Crystal record: HgGePAs (I212121)

This crystal was modelled from CdGePAs (I212121) by replacing Cd by Hg.

r2SCAN: meta-GGA DFT (our DFT code), gave the structure
HSE06: hybrid DFT (VASP), at the r2SCAN geometry

Computing times, on virtual CPUs of a shared AMD EPYC server
Method | k-points | One run
r2SCAN (our DFT code) | 6×6×6 | 96 s on 1 CPU
MGGAC (VASP) | 6×6×6 | not given
r2SCAN+SOC (our DFT code) | 6×6×6 | 2 min on 2 CPUs
M06-SX (VASP) | 3×3×3 | not given
HSE06 (VASP) | 3×3×3 | not given
One run is the wall time to compute the 8-atom cell from scratch, at fixed geometry with those k-points, plus any analysis of its bands, orbitals and charges, which differs between methods. Semilocal runs correct the energies, forces and stresses of HSE06 (VASP) for a coarse k-mesh, and a single run's time leaves them out.

Spin-orbit coupling is left out of the properties listed below, though the crystal holds Hg. The formation energy's elemental references include orthorhombic P. For the thermal conductivity, force constants were fitted to randomly displaced supercells, with k-meshes of their own, for the phonons' Boltzmann equation with three-phonon, four-phonon and isotope scattering. The crystal is perfect, ordered and at its 0 K volume, and conduction and scattering by electrons are left out. With r2SCAN or PBEsol, half of about 90 measured crystals came within a fifth and nine in ten within a factor of 2, not counting the softest and most anharmonic, for which no value is given. Heat that tunnels between modes is added, by Wigner's formula. Where a gap was too narrow for Born charges, long-range dipole forces are left out, which in tests changed a value by up to about 10%. A random alloy can conduct several times less than an ordered one, and tens of times less if its masses differ widely. A learned potential lacks long-range dipole forces, and is typically 10 to 25% from DFT. The HSE06 k-mesh is coarse, which can put its gap about 0.1 eV off.

data_HgGePAs
_symmetry_space_group_name_H-M 'I212121'
_symmetry_Int_Tables_number 24
_cell_length_a 5.811
_cell_length_b 5.874
_cell_length_c 11.178
_cell_angle_alpha 90
_cell_angle_beta 90
_cell_angle_gamma 90
loop_
_atom_site_label
_atom_site_fract_x
_atom_site_fract_y
_atom_site_fract_z
P1 0.25 0.4653 0
Ge1 0 0.25 0.1224
As1 0.2274 0 0.25
Hg1 0 0.25 0.6144

Method | Band gap (eV) | Formation energy (eV/atom) | Volume per atom (Å³) | Mean lattice thermal conductivity at 300 K (W/(m K))
r2SCAN | 0.00 | −0.001 | 23.85 | 1.79
HSE06 | 0.21 | n/a | n/a | n/a

It has no band gap in r2SCAN. MGGAC in the program VASP disagrees on the band gap, giving 0.72 eV. PBEsol in our DFT code disagrees on the mean lattice thermal conductivity at 300 K, giving 2.27 W/(m K).

At 0 K, r2SCAN finds no imaginary vibration at the zone centre.